Tetragonal Hg5Zn2S7 from first principles

This crystal was modelled from Hg5Zn2Te7 (I-4m2; itself made from HgTe by substitution) by replacing Te by S.

Method
Our DFT code relaxed the cell in r2SCAN, with our DFT code's soft PAW datasets, plane waves to 500 eV, Gaussian smearing of 0.02 eV. That geometry also served for the hybrid HSE06 (our DFT code).

Computing times, on virtual CPUs of a shared AMD EPYC server
Method | k-points | One run
r2SCAN (our DFT code) | 6×6×6 | 2.3 min on 1 CPU
r2SCANh (VASP) | 3×3×3 | not given
HSE06 (our DFT code) | 3×3×3 | 74 s on 2 CPUs
One run is the wall time to compute the 14-atom cell from scratch, at fixed geometry with those k-points, plus any analysis of its bands, orbitals and charges, which differs between methods.

Spin-orbit coupling is left out of the properties listed below, though the crystal holds Hg. The formation energy's elemental references include the S8 molecule. For the thermal conductivity, force constants were fitted to randomly displaced supercells, with k-meshes of their own, for the phonons' Boltzmann equation with three-phonon, four-phonon and isotope scattering. The crystal is perfect, ordered and at its 0 K volume, and conduction and scattering by electrons are left out. With r2SCAN or PBEsol, half of about 90 measured crystals came within a fifth and nine in ten within a factor of 2, not counting the softest and most anharmonic, for which no value is given. Heat that tunnels between modes is added, by Wigner's formula. Where a gap was too narrow for Born charges, long-range dipole forces are left out, which in tests changed a value by up to about 10%. Where vibrations are sensitive to thermal motion, as here, PBEsol has typically come out a sixth too low. A random alloy can conduct several times less than an ordered one, and tens of times less if its masses differ widely. A learned potential lacks long-range dipole forces, and is typically 10 to 25% from DFT.

Structure
The crystal is tetragonal (I-4m2). Its primitive cell in POSCAR format:
Hg5Zn2S7
1.0
0 -4.0483 0
-4.0483 0 0
2.0242 -2.0242 -20.5068
Zn S Hg
2 7 5
Direct
0.856 0.144 0.288
0.144 0.856 0.712
0.462 0.038 0.076
0.8859 0.6141 0.2283
0.3261 0.1739 0.3477
0.75 0.75 0.5
0.1739 0.3261 0.6523
0.6141 0.8859 0.7717
0.038 0.462 0.924
0.576 0.424 0.848
0 0 0
0.424 0.576 0.152
0.288 0.712 0.424
0.712 0.288 0.576

Stability
At 0 K, r2SCAN finds no imaginary vibration at the zone centre.

Properties
Property | r2SCAN | HSE06
Band gap (eV) | 0.35 | 0.97
Formation energy (eV/atom) | −0.431 | n/a
Volume per atom (Å³) | 24.01 | n/a
Mean lattice thermal conductivity at 300 K (W/(m K)) | 0.835 | n/a

In r2SCAN the valence edge is mainly S p; the conduction edge is mainly Hg s and S s. PBEsol in our DFT code disagrees on the mean lattice thermal conductivity at 300 K, giving 1.472 W/(m K). The machine-learned potential PET-OMat-S disagrees on the mean lattice thermal conductivity at 300 K, giving 1.256 W/(m K).